Relaxed structures: Cu2GeO3

In Cu2GeO3, every Cu atom was replaced by Li, Ag or Au. Each began in the structure of Cu2GeO3, and the atoms and the lattice relaxed within its symmetry.

Cu2GeO3 (Cc), relaxed in r2SCAN (VASP):
{"group": "Cc", "cell": {"a": 5.461, "b": 10.627, "c": 5.391, "beta": 107.56}, "sites": [["Cu", "4a", 0.0829, 0.1268, 0.9742], ["Cu", "4a", 0.4181, 0.3021, 0.8672], ["Ge", "4a", 0.0299, 0.4172, 0.0155], ["O", "4a", 0.3652, 0.4199, 0.1085], ["O", "4a", 0.3748, 0.2232, 0.5455], ["O", "4a", 0.4029, 0.0387, 0.177]]}

Cu2GeO3 (Cc), relaxed in PBEsol (VASP):
{"group": "Cc", "cell": {"a": 5.403, "b": 10.567, "c": 5.377, "beta": 107.33}, "sites": [["Cu", "4a", 0.0796, 0.129, 0.9761], ["Cu", "4a", 0.422, 0.3015, 0.8722], ["Ge", "4a", 0.0308, 0.4165, 0.0111], ["O", "4a", 0.3693, 0.2238, 0.5475], ["O", "4a", 0.3715, 0.4214, 0.1116], ["O", "4a", 0.4007, 0.0414, 0.1695]]}

Li2GeO3 (Cc), relaxed in PBEsol (VASP):
{"group": "Cc", "cell": {"a": 5.385, "b": 9.463, "c": 5.23, "beta": 107.34}, "sites": [["Ge", "4a", 0.0232, 0.4115, 0.9839], ["Li", "4a", 0.0104, 0.2418, 0.461], ["Li", "4a", 0.4994, 0.4149, 0.4665], ["O", "4a", 0.3586, 0.4177, 0.0799], ["O", "4a", 0.3836, 0.2362, 0.5771], ["O", "4a", 0.3986, 0.0668, 0.1197]]}

Ag2GeO3 (Cc), relaxed in PBEsol (VASP):
{"group": "Cc", "cell": {"a": 5.736, "b": 11.458, "c": 5.579, "beta": 105.47}, "sites": [["Ag", "4a", 0.0847, 0.1228, 0.9645], ["Ag", "4a", 0.4183, 0.2983, 0.8665], ["Ge", "4a", 0.0313, 0.4256, 0.0238], ["O", "4a", 0.3462, 0.4331, 0.0955], ["O", "4a", 0.3834, 0.2067, 0.5328], ["O", "4a", 0.4098, 0.0279, 0.2048]]}

Au2GeO3 (Cc), relaxed in PBEsol (VASP):
{"group": "Cc", "cell": {"a": 6.895, "b": 10.703, "c": 5.376, "beta": 114.84}, "sites": [["Au", "4a", 0.1128, 0.0605, 0.9329], ["Au", "4a", 0.3674, 0.3061, 0.8464], ["Ge", "4a", 0.0375, 0.4101, 0.0512], ["O", "4a", 0.3111, 0.4131, 0.1245], ["O", "4a", 0.4076, 0.2278, 0.5362], ["O", "4a", 0.4374, 0.0346, 0.1966]]}
